Crystal record: Ta2Pd5Ir5 (P2/m)

Ta2Pd5Ir5 was built from TaPt5 (C2/m) by replacing Pt by Ir, then making a 1 + 1 superlattice of Ir and Pd (010) planes.

How was it computed?
The geometry is from r2SCAN (our DFT code, 500 eV cutoff) under symmetry constraints. Values from the hybrid HSE06 (our DFT code), the machine-learned potential PET-OMAD-S and the hybrid HISS (our DFT code) follow a separate relaxation.

Computing times, on virtual CPUs of a shared AMD EPYC server
Method | k-points | One run
r2SCAN (our DFT code) | 8×6×4 | 2.6 min on 1 CPU
r2SCAN (VASP) | 8×6×4 | not given
LAK (VASP) | 8×6×4 | not given
OFR2 (VASP) | 8×6×4 | not given
HSE06 (our DFT code) | 8×6×4 | 84 s on 8 CPUs
HISS (our DFT code) | 8×6×4 | 79 s on 8 CPUs
PET-OMAD-S | n/a | under 1 s on 1 CPU
One run is the wall time to compute the 12-atom cell from scratch, at fixed geometry with those k-points, plus any analysis of its bands, orbitals and charges, which differs between methods.

HSE06 tends to make a metal's bands too wide and its moments too large, so a GGA is often nearer to measurement. HISS tends to make a metal's bands too wide and its moments too large, so a GGA is often nearer to measurement. HISS is a doubly range-separated hybrid on PBE, with exact exchange only at middle range. The density of states is a broadened average over interpolated bands, and can be 20% or more from the value at the Fermi level itself.

Where are the atoms?
The crystal is monoclinic (P2/m). Its primitive cell in fractional coordinates:
a, b, c = 3.893, 5.516, 8.743 Å; α, β, γ = 108.22°, 90°, 90°
Ta 0 0 0
Ta 0.5 0.5 0.5
Pd 0 0.5 0
Pd 0 0.8373 0.6677
Pd 0 0.1627 0.3323
Pd 0 0.3345 0.6585
Pd 0 0.6655 0.3415
Ir 0.5 0 0.5
Ir 0.5 0.3345 0.1684
Ir 0.5 0.6655 0.8316
Ir 0.5 0.8349 0.1627
Ir 0.5 0.1651 0.8373

What does the calculation predict?
Property | Method and value
Formation energy (eV/atom) | r2SCAN gives −0.267, HSE06 gives −0.329, PET-OMAD-S gives −0.289
Volume per atom (Å³) | r2SCAN gives 14.86, HSE06 gives 14.72, PET-OMAD-S gives 14.65, HISS gives 14.60
Bulk modulus (GPa) | PET-OMAD-S gives 264
Density of states within 0.4 eV of E_F (states/eV per atom) | r2SCAN gives 0.78, HSE06 gives 0.54, HISS gives 0.46

It has no band gap in r2SCAN, and the states at the Fermi level are mainly Ir d and Pd d. It has none in HSE06 or HISS either.

What is known of its stability?
At 0 K, PET-OMAD-S finds no imaginary vibration in a supercell of 48 atoms.